Magnetic moments of Li4Cu2Fe2O7 (C2/c)

The starting structure is that of Li6Ti2O7 (C2/c), with Ti replaced by Fe, and the Li on one of its sites replaced by Cu.

Method
VASP relaxed the atoms and the lattice in PBE+U, with PBE PAW potentials (Li_sv, O, Fe_pv, Cu), a 520 eV cutoff, Gaussian smearing of 0.05 eV, U = 5.3 eV on Fe d and 5×5×3 k-points along the computed cell's own vectors. r2SCAN was run once at that geometry, with no U, from the same starting spins. The spins are collinear and spin–orbit coupling is left out, so no moment has an orbital part. An atom's moment is the part within a sphere round it, so the atoms' moments needn't add up to the cell's. In a test, such moments on V to Ni lay typically 0.2 to 0.4 μB from measured ordered moments. In a test, a search of spin orders like the one below ended with antiparallel spins for three in four known antiferromagnets, and with parallel ones for seven in eight ferromagnets.

Computing times, on virtual CPUs of a shared Intel Xeon server
Method | k-points | Work | Runs | Total CPU time
PBE+U (VASP) | 5×5×3 | 1 cell of 30 atoms, relaxed | 6 | 5.4 h
r2SCAN (VASP) | 5×5×3 | 1 cell of 30 atoms, fixed geometry | 1 | 3 h
A total includes any relaxation, mostly from another method's geometry, and further runs for band edges, spin states, other properties or references, whose cells and meshes can differ.

The PBE+U formation energy is against the pure elements, each relaxed by the same method but with no U on Fe. It includes the fitted corrections of Wang et al. (2021) that the Materials Project uses: −0.687 eV for each O and −2.256 eV for each Fe. In a test on known compounds, such values lay typically 0.05 eV per atom from measured enthalpies, and over 0.18 in one case of ten. It doesn't show whether the crystal is stable against other compounds.

Results
Property | Method and value
Net spin moment of the 30-atom cell | PBE+U gives 0.00 μB, r2SCAN gives 0.00 μB
Formation energy | PBE+U gives −1.693 eV/atom
Volume | PBE+U gives 9.72 Å³ per atom

In PBE+U the state given has antiparallel spins that cancel, and a gap at the computed k-points. Its spins started with sizes of 5 μB on Fe and 1 μB on Cu. The crystal was first relaxed from a start with parallel spins, and two other patterns of signs were then tried at that geometry. The lower lay 24 meV per atom of Cu or Fe below the first state, so it was relaxed in its turn and is the one given. The first had parallel spins, with a net moment of 24.00 μB for this cell. An order that wasn't tried may lie lower. The relaxation kept the symmetry of the atoms and their starting spins. Any distortions of under 0.02 Å were then averaged out.

Structure
The crystal is monoclinic (C2/c). Its 30-atom cell in fractional coordinates:
a, b, c = 5.871, 5.871, 9.929 Å; α, β, γ = 99.47°, 99.47°, 60.22°
Li 0.3385 0.0791 0.3846
Li 0.0791 0.3385 0.8846
Li 0.7918 0.0752 0.4065
Li 0.0752 0.7918 0.9065
Li 0.9248 0.2082 0.0935
Li 0.2082 0.9248 0.5935
Li 0.9209 0.6615 0.1154
Li 0.6615 0.9209 0.6154
O 0.1303 0.3687 0.2567
O 0.013 0.7309 0.4944
O 0.3687 0.1303 0.7567
O 0.7309 0.013 0.9944
O 0.2445 0.5127 0.0289
O 0.6173 0.3827 0.25
O 0.5127 0.2445 0.5289
O 0.4873 0.7555 0.4711
O 0.3827 0.6173 0.75
O 0.7555 0.4873 0.9711
O 0.2691 0.987 0.0056
O 0.6313 0.8697 0.2433
O 0.987 0.2691 0.5056
O 0.8697 0.6313 0.7433
Fe 0.4346 0.1891 0.1297
Fe 0.1891 0.4346 0.6297
Fe 0.8109 0.5654 0.3703
Fe 0.5654 0.8109 0.8703
Cu 0.3094 0.5635 0.372
Cu 0.5635 0.3094 0.872
Cu 0.4365 0.6906 0.128
Cu 0.6906 0.4365 0.628

Spin moments in μB, in the same order of atoms:
PBE+U: 0.00 0.00 −0.01 0.01 0.01 −0.01 0.00 0.00 0.08 −0.07 −0.08 0.07 0.00 0.00 0.00 0.00 0.00 0.00 0.07 −0.08 −0.07 0.08 4.26 −4.26 −4.26 4.26 0.54 −0.54 −0.54 0.54
r2SCAN: 0.00 0.00 −0.01 0.01 0.01 −0.01 0.00 0.00 0.09 −0.12 −0.09 0.12 0.03 0.00 −0.03 −0.03 0.00 0.03 0.12 −0.09 −0.12 0.09 4.08 −4.08 −4.08 4.08 0.60 −0.60 −0.60 0.60